Relaxed structures: ScVSe2Te2

Biaxial strain was applied to ScVSe2Te2 in the (0001) plane. Positive strain is tensile. Indices refer to the conventional cell of the ordered crystal (P-6m2). The atoms and the rest of the lattice relaxed, so that the only stress is the imposed one.

ScVSe2Te2 (P-6m2), -1% biaxial strain in the (0001) plane, spin-polarized, relaxed in PBE+D3(BJ) (VASP):
{"group": "P-6m2", "cell": {"a": 3.391, "c": 13.669}, "sites": [["Sc", "1f", "2/3", "1/3", 0.5], ["Se", "2i", "2/3", "1/3", 0.1143], ["Te", "2h", "1/3", "2/3", 0.3433], ["V", "1c", "1/3", "2/3", 0]]}

ScVSe2Te2 (P-6m2), +1% biaxial strain in the (0001) plane, spin-polarized, relaxed in PBE+D3(BJ) (VASP):
{"group": "P-6m2", "cell": {"a": 3.459, "c": 13.565}, "sites": [["Sc", "1f", "2/3", "1/3", 0.5], ["Se", "2i", "2/3", "1/3", 0.1142], ["Te", "2h", "1/3", "2/3", 0.3452], ["V", "1c", "1/3", "2/3", 0]]}

ScVSe2Te2 (P-6m2), +2% biaxial strain in the (0001) plane, spin-polarized, relaxed in PBE+D3(BJ) (VASP):
{"group": "P-6m2", "cell": {"a": 3.493, "c": 13.508}, "sites": [["Sc", "1f", "2/3", "1/3", 0.5], ["Se", "2i", "2/3", "1/3", 0.1142], ["Te", "2h", "1/3", "2/3", 0.3459], ["V", "1c", "1/3", "2/3", 0]]}

ScVSe2Te2 (P-6m2), +2% biaxial strain in the (0001) plane, other dimensions held, spin-polarized, relaxed in PBE+D3(BJ) (VASP):
{"group": "P-6m2", "cell": {"a": 3.493, "c": 13.617}, "sites": [["Sc", "1f", "2/3", "1/3", 0.5], ["Se", "2i", "2/3", "1/3", 0.1135], ["Te", "2h", "1/3", "2/3", 0.3469], ["V", "1c", "1/3", "2/3", 0]]}
